Relaxed structures: WCo3

Films of WCo3 with (100) faces were cut to different thicknesses. Each has the bulk's composition, and bare surfaces. The in-plane lattice was held at the bulk's, and all atoms relaxed.

WCo3 (I4/mmm), spin-polarized, relaxed in PBEsol:
{"group": "I4/mmm", "cell": {"a": 3.55, "c": 14.227}, "sites": [["Co", "4c", 0, 0.5, 0], ["Co", "4d", 0, 0.5, 0.25], ["Co", "4e", 0, 0, 0.3783], ["W", "4e", 0, 0, 0.1271]]}

WCo3 (I4/mmm), spin-polarized, relaxed in r2SCAN (doubtful):
{"group": "I4/mmm", "cell": {"a": 3.586, "c": 14.226}, "sites": [["Co", "4c", 0, 0.5, 0], ["Co", "4d", 0, 0.5, 0.25], ["Co", "4e", 0, 0, 0.3771], ["W", "4e", 0, 0, 0.1262]]}

The (100) surface of WCo3 (I4/mmm), 3.6 Å film, spin-polarized, relaxed in PBEsol:
16
Lattice="14.2276 0 0 0 3.5503 0 0 0 14.7753" pbc="T T F"
Co 0 0 6.407
Co 1.888 1.775 6.507
Co 12.339 1.775 6.507
Co 3.565 0 6.615
Co 10.663 0 6.615
W 5.477 1.775 6.672
W 8.751 1.775 6.672
Co 7.114 0 6.814
Co 0 1.775 7.962
W 1.637 0 8.103
W 12.59 0 8.103
Co 3.549 1.775 8.161
Co 10.679 1.775 8.161
Co 5.225 0 8.268
Co 9.002 0 8.268
Co 7.114 1.775 8.368

The (100) surface of WCo3 (I4/mmm), 3.6 Å film, spin-polarized, relaxed in r2SCAN (doubtful):
16
Lattice="14.2256 0 0 0 3.5858 0 0 0 14.7753" pbc="T T F"
Co 0 0 6.107
Co 1.927 1.793 6.268
Co 12.298 1.793 6.268
Co 3.638 0 6.566
Co 10.587 0 6.566
W 5.47 1.793 6.727
W 8.756 1.793 6.727
Co 7.113 0 7.065
Co 0 1.793 7.711
W 1.643 0 8.049
W 12.583 0 8.049
Co 3.475 1.793 8.209
Co 10.751 1.793 8.209
Co 5.186 0 8.507
Co 9.04 0 8.507
Co 7.113 1.793 8.668

The (100) surface of WCo3 (I4/mmm), 5.3 Å film, spin-polarized, relaxed in PBEsol:
24
Lattice="14.2276 0 0 0 3.5503 0 0 0 16.5506" pbc="T T F"
Co 1.8 1.775 6.536
W 5.373 1.775 6.486
W 8.855 1.775 6.486
Co 12.428 1.775 6.536
Co 0 0 6.587
Co 3.647 0 6.576
Co 7.114 0 6.589
Co 10.581 0 6.576
W 1.814 0 8.275
Co 5.387 0 8.275
Co 8.841 0 8.275
W 12.414 0 8.275
Co 0 1.775 8.275
Co 3.705 1.775 8.275
Co 7.114 1.775 8.275
Co 10.523 1.775 8.275
Co 0 0 9.964
Co 3.647 0 9.975
Co 7.114 0 9.961
Co 10.581 0 9.975
Co 1.8 1.775 10.015
Co 12.428 1.775 10.015
W 5.373 1.775 10.065
W 8.855 1.775 10.065

The (100) surface of WCo3 (I4/mmm), 5.3 Å film, spin-polarized, relaxed in r2SCAN (doubtful):
24
Lattice="14.2256 0 0 0 3.5858 0 0 0 16.5506" pbc="T T F"
Co 1.875 1.793 6.426
W 5.377 1.793 6.445
W 8.848 1.793 6.445
Co 12.351 1.793 6.426
Co 0 0 6.49
Co 3.633 0 6.519
Co 10.593 0 6.519
Co 7.113 0 6.603
W 1.849 0 8.275
Co 5.345 0 8.275
Co 8.88 0 8.275
W 12.377 0 8.275
Co 0 1.793 8.275
Co 3.668 1.793 8.275
Co 7.113 1.793 8.275
Co 10.558 1.793 8.275
Co 7.113 0 9.948
Co 3.633 0 10.032
Co 10.593 0 10.032
Co 0 0 10.061
Co 1.875 1.793 10.125
W 5.377 1.793 10.106
W 8.848 1.793 10.106
Co 12.351 1.793 10.125

The (100) surface of WCo3 (I4/mmm), 7.1 Å film, spin-polarized, relaxed in PBEsol:
32
Lattice="14.2276 0 0 0 3.5503 0 0 0 18.3259" pbc="T T F"
Co 0 0 6.512
Co 1.782 1.775 6.498
Co 12.445 1.775 6.498
Co 3.666 0 6.579
Co 7.114 0 6.644
Co 10.562 0 6.579
W 5.36 1.775 6.588
W 8.867 1.775 6.588
W 1.815 0 8.176
W 12.413 0 8.176
Co 0 1.775 8.214
Co 5.373 0 8.297
Co 8.855 0 8.297
Co 3.612 1.775 8.277
Co 7.114 1.775 8.319
Co 10.615 1.775 8.277
Co 0 0 10.007
Co 3.501 0 10.049
Co 10.726 0 10.049
Co 1.741 1.775 10.029
Co 12.487 1.775 10.029
Co 7.114 0 10.112
W 5.299 1.775 10.15
W 8.928 1.775 10.15
W 1.754 0 11.738
W 12.474 0 11.738
Co 0 1.775 11.682
Co 3.448 1.775 11.747
Co 10.779 1.775 11.747
Co 5.331 0 11.828
Co 8.896 0 11.828
Co 7.114 1.775 11.814

The (100) surface of WCo3 (I4/mmm), 7.1 Å film, spin-polarized, relaxed in r2SCAN (doubtful):
32
Lattice="14.2256 0 0 0 3.5858 0 0 0 18.3259" pbc="T T F"
Co 1.889 1.793 6.332
Co 12.336 1.793 6.332
Co 0 0 6.376
Co 3.625 0 6.444
Co 10.6 0 6.444
W 5.437 1.793 6.511
W 8.789 1.793 6.511
Co 7.113 0 6.685
W 1.824 0 8.187
W 12.402 0 8.187
Co 0 1.793 8.213
Co 5.34 0 8.298
Co 8.885 0 8.298
Co 3.595 1.793 8.264
Co 10.631 1.793 8.264
Co 7.113 1.793 8.354
Co 0 0 9.972
Co 1.773 1.793 10.028
Co 12.453 1.793 10.028
Co 3.518 0 10.062
Co 7.113 0 10.113
Co 10.708 0 10.062
W 5.289 1.793 10.139
W 8.937 1.793 10.139
Co 0 1.793 11.64
W 1.676 0 11.815
W 12.549 0 11.815
Co 3.488 1.793 11.882
Co 7.113 1.793 11.95
Co 10.738 1.793 11.882
Co 5.223 0 11.993
Co 9.002 0 11.993

The (100) surface of WCo3 (I4/mmm), 8.9 Å film, spin-polarized, relaxed in PBEsol:
40
Lattice="14.2276 0 0 0 3.5503 0 0 0 20.1012" pbc="T T F"
Co 1.746 1.775 6.535
W 5.334 1.775 6.527
W 8.893 1.775 6.527
Co 12.482 1.775 6.535
Co 0 0 6.563
Co 3.634 0 6.574
Co 7.114 0 6.578
Co 10.593 0 6.574
W 1.816 0 8.243
Co 5.377 0 8.247
Co 8.851 0 8.247
W 12.412 0 8.243
Co 7.114 1.775 8.247
Co 0 1.775 8.304
Co 3.62 1.775 8.279
Co 10.608 1.775 8.279
Co 0 0 10.051
Co 3.571 0 10.051
Co 7.114 0 10.051
Co 10.657 0 10.051
Co 1.753 1.775 10.051
W 5.316 1.775 10.051
W 8.911 1.775 10.051
Co 12.475 1.775 10.051
Co 0 1.775 11.797
Co 3.62 1.775 11.823
Co 10.608 1.775 11.823
W 1.816 0 11.858
Co 5.377 0 11.854
Co 8.851 0 11.854
W 12.412 0 11.858
Co 7.114 1.775 11.854
Co 0 0 13.539
Co 3.634 0 13.527
Co 7.114 0 13.523
Co 10.593 0 13.527
Co 1.746 1.775 13.566
W 5.334 1.775 13.574
W 8.893 1.775 13.574
Co 12.482 1.775 13.566

The (100) surface of WCo3 (I4/mmm), 8.9 Å film, spin-polarized, relaxed in r2SCAN (doubtful):
40
Lattice="14.2256 0 0 0 3.5858 0 0 0 20.1012" pbc="T T F"
Co 0 0 6.422
Co 1.84 1.793 6.389
Co 12.385 1.793 6.389
Co 3.577 0 6.468
Co 10.648 0 6.468
W 5.419 1.793 6.466
W 8.806 1.793 6.466
Co 7.113 0 6.605
Co 5.355 0 8.237
Co 8.87 0 8.237
Co 3.591 1.793 8.23
Co 10.634 1.793 8.23
W 1.8 0 8.252
W 12.425 0 8.252
Co 0 1.793 8.299
Co 7.113 1.793 8.256
Co 0 0 10.051
Co 3.573 0 10.051
Co 7.113 0 10.051
Co 10.652 0 10.051
Co 1.752 1.793 10.051
W 5.307 1.793 10.051
W 8.919 1.793 10.051
Co 12.474 1.793 10.051
W 1.8 0 11.849
W 12.425 0 11.849
Co 0 1.793 11.802
Co 7.113 1.793 11.845
Co 5.355 0 11.864
Co 8.87 0 11.864
Co 3.591 1.793 11.871
Co 10.634 1.793 11.871
Co 7.113 0 13.496
Co 3.577 0 13.633
Co 10.648 0 13.633
W 5.419 1.793 13.635
W 8.806 1.793 13.635
Co 0 0 13.68
Co 1.84 1.793 13.712
Co 12.385 1.793 13.712
